Cubic TiV3C4 from first principles

This crystal was modelled from TiC (Fm-3m) by replacing 75% of the Ti by V in an ordered pattern.

How was it computed?
Structure relaxed by r2SCAN in the program VASP. Relaxed separately: PBEsol (VASP).

Computing times, on virtual CPUs of a shared Intel Xeon server
Method | k-points | One run
r2SCAN (VASP) | 8×8×8 | 2 min on 1 CPU
PBEsol (VASP) | 8×8×8 | 37 s on 1 CPU
r2SCAN-L (VASP) | 8×8×8 | 73 s on 1 CPU
HSE06 (VASP) | 8×8×8 | 12 min on 16 CPUs
RPA@r2SCAN (VASP) | n/a | 36 min on 16 CPUs
One run is the wall time to compute the 8-atom cell from scratch, at fixed geometry with those k-points, plus any analysis of its bands, orbitals and charges, which differs between methods. HSE06 (VASP) takes its exact exchange from every second k-point along each axis. The RPA's time for a cell covers about twenty starts of its program, on the primitive cell and several k-meshes, which count as one run.

The formation energy's elemental references include diamond-cubic C. The thermal expansion is from quasi-harmonic theory to first order, for the perfect crystal. Against 74 measured crystals, r2SCAN's mean coefficient was typically 10% off, and one time in ten 30% or more. PBEsol's was no worse, at 9% and 21%. The phonons were computed in supercells, with k-meshes of their own and a smearing of 0.3 eV. The learned potential's expansion is only a rough guide: typically 10% off PBEsol's, and at times a third or more. A metal's electrons add a small part, which the learned potential leaves out. The heat capacity is that of harmonic phonons and any free electrons at the static lattice, with the work of expansion. Against 65 measured crystals, the heat capacity in r2SCAN or PBEsol was typically 1.5% off, and one time in ten 5% or more.

Where are the atoms?
The crystal is cubic (Pm-3m). Its primitive cell in extended XYZ format, in Å:
8
Lattice="0 -4.1922 0 -4.1922 0 0 0 0 -4.1922" pbc="T T T"
C -2.096 -2.096 -2.096
C 0 -2.096 0
C -2.096 0 0
C 0 0 -2.096
V 0 0 0
V 0 -2.096 -2.096
V -2.096 -2.096 0
Ti -2.096 0 -2.096

What does the calculation predict?
Property | r2SCAN | PBEsol
Formation energy (eV/atom) | −0.692 | −0.617
Volume per atom (Å³) | 9.21 | 9.00
Mean linear thermal expansion coefficient at 300 K (10⁻⁶/K) | 6.87 | 6.37
Heat capacity at constant pressure at 300 K (J/(K·mol of atoms)) | 17.8 | 17.6

It has no band gap in r2SCAN, and the states at the Fermi level are mainly V d. It has none in HSE06 either.

What has been measured?
The measured Young's modulus is 413 GPa (Deillon et al., 2021; on samples of about this composition whose sites are disordered), while r2SCAN gives 533 GPa.

What is known of its stability?
At 0 K, r2SCAN finds no imaginary vibration at the zone centre. Its r2SCAN energy of mixing from TiC and VC in the Fm-3m structure is +15 meV/atom. The RPA's numerical error is about 5 meV per atom in a crystal with a clear gap and 15 in one without, or at times three times that, so it doesn't resolve smaller differences. In RPA@r2SCAN (VASP), at the r2SCAN geometry, this crystal's formation energy from the elements is −0.576 eV/atom, and its energy of mixing from TiC and VC in the Fm-3m structure is 2.8 meV/atom.